Relaxed structures: TlNbO3

In TlNbO3, every Tl atom was replaced by In or Cs. Each began in the structure of TlNbO3, and the atoms and the lattice relaxed within its symmetry.

TlNbO3 (P4mm), relaxed in HSE06 (VASP):
{"group": "P4mm", "cell": {"a": 3.804, "c": 5.723}, "sites": [["Nb", "1b", 0.5, 0.5, 0.469], ["O", "1b", 0.5, 0.5, 0.7766], ["O", "2c", 0, 0.5, 0.3769], ["Tl", "1a", 0, 0, 0.0012]]}

TlNbO3 (P4mm), relaxed in PBEsol (VASP) (doubtful: it relaxed to a cell whose proportions differ from the given one's by over 8%):
{"group": "P4mm", "cell": {"a": 3.832, "c": 5.323}, "sites": [["Nb", "1b", 0.5, 0.5, 0.4665], ["O", "1b", 0.5, 0.5, 0.8008], ["O", "2c", 0, 0.5, 0.3742], ["Tl", "1a", 0, 0, 0.9849]]}

TlNbO3 (P4mm), relaxed in r2SCAN (VASP):
{"group": "P4mm", "cell": {"a": 3.841, "c": 5.434}, "sites": [["Nb", "1b", 0.5, 0.5, 0.4674], ["O", "1b", 0.5, 0.5, 0.7943], ["O", "2c", 0, 0.5, 0.3753], ["Tl", "1a", 0, 0, 0.9882]]}

InNbO3 (P4mm), unstable to distortion according to a learned potential, relaxed in PBEsol (VASP) (doubtful: it relaxed to a cell whose proportions differ from the given one's by over 8%):
{"group": "P4mm", "cell": {"a": 3.848, "c": 5.082}, "sites": [["In", "1a", 0, 0, 0.9943], ["Nb", "1b", 0.5, 0.5, 0.4643], ["O", "1b", 0.5, 0.5, 0.813], ["O", "2c", 0, 0.5, 0.3645]]}

InNbO3 (P4mm), unstable to distortion according to a learned potential, relaxed in r2SCAN (VASP) (doubtful: it relaxed to a cell whose proportions differ from the given one's by over 8%):
{"group": "P4mm", "cell": {"a": 3.853, "c": 5.264}, "sites": [["In", "1a", 0, 0, 0.0071], ["Nb", "1b", 0.5, 0.5, 0.4653], ["O", "1b", 0.5, 0.5, 0.8], ["O", "2c", 0, 0.5, 0.3641]]}

CsNbO3 (P4mm), held on the lattice of TlNbO3, relaxed in HSE06 (VASP):
{"group": "P4mm", "cell": {"a": 3.804, "c": 5.724}, "sites": [["Cs", "1a", 0, 0, 0.9767], ["Nb", "1b", 0.5, 0.5, 0.4713], ["O", "1b", 0.5, 0.5, 0.7783], ["O", "2c", 0, 0.5, 0.3872]]}

CsNbO3 (P4mm), held on the lattice of TlNbO3, relaxed in PBEsol (VASP) (doubtful: it relaxed to a cell whose proportions differ from the given one's by over 8%):
{"group": "P4mm", "cell": {"a": 3.832, "c": 5.324}, "sites": [["Cs", "1a", 0, 0, 0.9617], ["Nb", "1b", 0.5, 0.5, 0.4676], ["O", "1b", 0.5, 0.5, 0.8001], ["O", "2c", 0, 0.5, 0.3856]]}

CsNbO3 (P4mm), held on the lattice of TlNbO3, relaxed in r2SCAN (VASP):
{"group": "P4mm", "cell": {"a": 3.841, "c": 5.436}, "sites": [["Cs", "1a", 0, 0, 0.9643], ["Nb", "1b", 0.5, 0.5, 0.4686], ["O", "1b", 0.5, 0.5, 0.7936], ["O", "2c", 0, 0.5, 0.3871]]}
